Computed properties of V2RuCoSi2 (R-3m)

The starting structure is that of CoSi2 (Fm-3m), with 1/2 of the Si replaced by V and 1/2 of the Co replaced by Ru in one ordered arrangement.

Method
We optimised the atoms and lattice with plane-wave PBEsol in VASP, keeping the symmetry. We then ran LAK (VASP) on the result. For comparison we relaxed it with the machine-learned potential SevenNet-0.

Computing times, on virtual CPUs of a shared server
Method | k-points | One run
PBEsol (VASP) | 12×12×12 | 2.6 min on 4 CPUs
LAK (VASP) | 12×12×12 | 10 min on 8 CPUs
SevenNet-0 | n/a | under 1 s on 1 CPU
One run is the wall time to compute the 6-atom cell from scratch, at fixed geometry with those k-points, plus any analysis of its bands, orbitals and charges, which differs between methods.

A machine-learned potential finds that this structure, once disturbed, distorts and gains at least 19 meV per atom. The density of states is a broadened average over interpolated bands, and can be 20% or more from the value at the Fermi level itself. The properties listed below are for a state with no moment on Co.

Structure
{"space_group": "R-3m (No. 166, hexagonal axes)", "abc_angstrom": [3.77, 3.77, 20.83], "angles": [90, 90, 120], "sites": [["Si", "6c", 0, 0, 0.3858], ["V", "6c", 0, 0, 0.1219], ["Co", "3b", 0, 0, 0.5], ["Ru", "3a", 0, 0, 0]]}

Properties
Property | PBEsol | SevenNet-0 | LAK
Formation energy (eV/atom) | −0.142 | −0.241 | n/a
Volume per atom (Å³) | 14.24 | 14.58 | n/a
Bulk modulus (GPa) | n/a | 178 | n/a
Density of states at E_F (states/eV per atom) | 0.97 | n/a | 0.84

It has no band gap in PBEsol.

Stability
At 0 K, SevenNet-0 finds it unstable, with imaginary vibration in a supercell of 24 atoms (down to 96i cm⁻¹).